Relaxed structures: V2CrC2

In V2CrC2, every Cr atom was replaced by Fe, Mo, Ta or W. Each began in the structure of V2CrC2, and the atoms and the lattice relaxed within its symmetry.

V2FeC2 (Cmc21), spin-polarized, relaxed in PBEsol (GPAW):
{"group": "Cmc2_1", "cell": {"a": 2.865, "b": 8.97, "c": 7.144}, "sites": [["C", "4a", 0, 0.0034, 0.5063], ["C", "4a", 0, 0.2481, 0.2242], ["Fe", "4a", 0, 0.3688, 0.5801], ["V", "4a", 0, 0.0957, 0.7564], ["V", "4a", 0, 0.3522, 0.9329]]}

V2MoC2 (Cmc21), relaxed in PBEsol (GPAW):
{"group": "Cmc2_1", "cell": {"a": 2.963, "b": 9.524, "c": 7.16}, "sites": [["C", "4a", 0, 0.0057, 0.4972], ["C", "4a", 0, 0.2628, 0.2502], ["Mo", "4a", 0, 0.3603, 0.5715], ["V", "4a", 0, 0.0924, 0.7504], ["V", "4a", 0, 0.3592, 0.9306]]}

TaV2C2 (Cmc21), relaxed in PBEsol (GPAW):
{"group": "Cmc2_1", "cell": {"a": 3.001, "b": 9.671, "c": 7.241}, "sites": [["C", "4a", 0, 0.006, 0.4942], ["C", "4a", 0, 0.2659, 0.2544], ["Ta", "4a", 0, 0.3583, 0.5705], ["V", "4a", 0, 0.0882, 0.7474], ["V", "4a", 0, 0.3616, 0.9335]]}

V2WC2 (Cmc21), relaxed in PBEsol (GPAW):
{"group": "Cmc2_1", "cell": {"a": 2.963, "b": 9.545, "c": 7.182}, "sites": [["C", "4a", 0, 0.0042, 0.4971], ["C", "4a", 0, 0.2613, 0.2499], ["V", "4a", 0, 0.0928, 0.7496], ["V", "4a", 0, 0.3607, 0.9315], ["W", "4a", 0, 0.3591, 0.572]]}

V2MoC2 (Cmc21), held on the lattice of V2CrC2, relaxed in r2SCAN (VASP):
{"group": "Cmc2_1", "cell": {"a": 2.891, "b": 9.268, "c": 7.054}, "sites": [["C", "4a", 0, 0.0077, 0.4959], ["C", "4a", 0, 0.2647, 0.2517], ["Mo", "4a", 0, 0.3594, 0.5722], ["V", "4a", 0, 0.0891, 0.7503], ["V", "4a", 0, 0.3571, 0.9299]]}

V2MoC2 (Cmc21), held on the lattice of V2CrC2, relaxed in PBEsol (GPAW):
{"group": "Cmc2_1", "cell": {"a": 2.871, "b": 9.205, "c": 7.042}, "sites": [["C", "4a", 0, 0.0067, 0.4961], ["C", "4a", 0, 0.262, 0.253], ["Mo", "4a", 0, 0.359, 0.5708], ["V", "4a", 0, 0.089, 0.75], ["V", "4a", 0, 0.357, 0.9302]]}
